Zr2InAl (I-4m2)

The starting structure is a calculated one from the Alexandria database (agm003168910).

How was it computed?
r2SCAN: meta-GGA DFT (our DFT code), gave the structure
PBEsol: plane-wave DFT (our DFT code), relaxed for itself

Computing times, on virtual CPUs of a shared AMD EPYC server
Method | k-points | One run
r2SCAN (our DFT code) | 10×10×10 | 56 s on 1 CPU
PBEsol (our DFT code) | 10×10×10 | 36 s on 1 CPU
mBEEF (VASP) | 10×10×10 | not given
SCAN (VASP) | 10×10×10 | not given
HSE06 (our DFT code) | 8×8×8 | 44 s on 4 CPUs
HISS+SOC (our DFT code) | 8×8×8 | 2.4 min on 12 CPUs
RPA@r2SCAN (VASP) | n/a | not given
One run is the wall time to compute the 4-atom cell from scratch, at fixed geometry with those k-points, plus any analysis of its bands, orbitals and charges, which differs between methods. The RPA's time for a cell covers about twenty starts of its program, on the primitive cell and several k-meshes, which count as one run.

The plasma energy is the unscreened one, from the bands' slopes on the Fermi surface, which was sampled on a fine grid of its own, and not on the k-mesh. It is not the plasmon's energy, which is shifted by transitions between bands. Among metals that have been measured, Drude fits to optical data mostly come within 10% of such values for simple and noble metals. They are up to about 40% lower for transition metals and their compounds, and lower still for strongly correlated ones. The mean over directions is a root mean square. The resistivity is only the part that phonons cause in a perfect, ordered crystal, by the Boltzmann equation with harmonic phonons and no thermal expansion. In tests, half of 74 compounds measured 1.1 to 2 times r2SCAN's value, or 1.2 to 2.1 times PBEsol's, in part from their defects. A quarter measured more, carbides often several times as much, and a few about a third less than was computed. The mean over directions is the inverse of the mean conductivity, and is near a polycrystal's value.

Where are the atoms?
The crystal is tetragonal (I-4m2). Its primitive cell in POSCAR format:
Zr2InAl
1.0
-4.1675 0 0
0 4.1675 0
2.0838 -2.0838 -4.8586
Al Zr In
1 2 1
Direct
0.75 0.25 0.5
0 0 0
0.25 0.75 0.5
0.5 0.5 0

What does the calculation predict?
Formation energy (eV/atom): r2SCAN gives −0.400, PBEsol gives −0.364
Volume per atom (Å³): r2SCAN gives 21.10, PBEsol gives 20.49
Resistivity from phonons at 300 K (mean over directions), in μΩ cm: r2SCAN gives 39.7, PBEsol gives 46.2
Drude plasma energy (mean over directions), in eV: r2SCAN gives 2.76, PBEsol gives 2.98

It has no band gap in r2SCAN, and the states at the Fermi level are mainly Zr d. It has none in HSE06 or HISS+SOC either.

What is known of its stability?
At 0 K, r2SCAN finds no imaginary vibration in a supercell of 256 atoms. The RPA's numerical error is about 5 meV per atom in a crystal with a clear gap and 15 in one without, or at times three times that, so it doesn't resolve smaller differences. In RPA@r2SCAN (VASP), at the r2SCAN geometry, this crystal's formation energy from the elements is −0.382 eV/atom.